Relaxed structures: MgZnO2

Films of MgZnO2 with (11-20) faces were cut to different thicknesses. Each has the bulk's composition, and bare surfaces. The in-plane lattice was held at the bulk's, and all atoms relaxed.

The (11-20) surface of MgZnO2 (P3m1), 4.9 Å film, relaxed in PBE (VASP):
12
Lattice="5.2076 0 0 0 5.7156 0 0 0 16.2999" pbc="T T F"
O 0.64 2.829 6.537
O 3.273 4.785 6.488
Mg 5.173 4.62 6.616
Zn 2.503 3.061 6.716
Zn 2.647 0.004 8.15
Mg 0.059 1.849 8.15
O 3.273 1.899 8.15
O 0.621 5.669 8.15
Zn 2.503 3.061 9.584
Mg 5.173 4.62 9.684
O 0.64 2.829 9.763
O 3.273 4.785 9.812

The (11-20) surface of MgZnO2 (P3m1), 6.6 Å film, relaxed in PBE (VASP):
16
Lattice="5.2076 0 0 0 5.7156 0 0 0 17.9499" pbc="T T F"
O 3.265 4.778 6.456
O 0.644 2.848 6.562
Mg 5.161 4.624 6.619
Zn 2.505 3.065 6.797
Zn 2.619 0.016 8.05
Mg 0.05 1.86 8.129
O 0.61 5.677 8.13
O 3.262 1.9 8.189
O 0.61 2.819 9.82
Mg 0.05 4.717 9.821
O 3.262 4.758 9.761
Zn 2.619 2.874 9.9
Zn 2.505 0.207 11.153
Mg 5.161 1.766 11.331
O 0.644 5.706 11.388
O 3.265 1.92 11.494

The (11-20) surface of MgZnO2 (P3m1), 8.2 Å film, relaxed in PBE (VASP):
20
Lattice="5.2076 0 0 0 5.7156 0 0 0 19.5999" pbc="T T F"
O 0.635 2.856 6.545
O 3.261 4.788 6.477
Mg 5.159 4.635 6.622
Zn 2.496 3.07 6.764
Zn 2.624 0 8.103
Mg 0.046 1.868 8.121
O 0.608 5.688 8.136
O 3.26 1.895 8.151
O 0.601 2.819 9.8
Zn 2.609 2.857 9.8
Mg 0.05 4.735 9.8
O 3.245 4.766 9.8
O 3.26 1.895 11.448
Zn 2.624 0 11.497
Mg 0.046 1.868 11.479
O 0.608 5.688 11.464
Zn 2.496 3.07 12.836
Mg 5.159 4.635 12.978
O 0.635 2.856 13.055
O 3.261 4.788 13.123

The (11-20) surface of MgZnO2 (P3m1), 9.9 Å film, relaxed in PBE (VASP):
24
Lattice="5.2076 0 0 0 5.7156 0 0 0 21.2498" pbc="T T F"
O 3.258 4.79 6.465
O 0.634 2.861 6.551
Mg 5.156 4.639 6.616
Zn 2.496 3.073 6.777
Zn 2.617 0.01 8.082
Mg 0.043 1.874 8.124
O 0.604 5.693 8.13
O 3.257 1.9 8.166
O 0.601 2.827 9.803
Zn 2.611 2.848 9.842
Mg 0.047 4.738 9.796
O 3.246 4.756 9.772
O 0.601 5.685 11.447
Zn 2.611 5.706 11.408
Mg 0.047 1.88 11.453
O 3.246 1.898 11.478
O 0.604 2.835 13.119
Mg 0.043 4.732 13.126
O 3.257 4.758 13.084
Zn 2.617 2.868 13.168
Zn 2.496 0.216 14.473
Mg 5.156 1.781 14.633
O 0.634 0.003 14.699
O 3.258 1.932 14.785
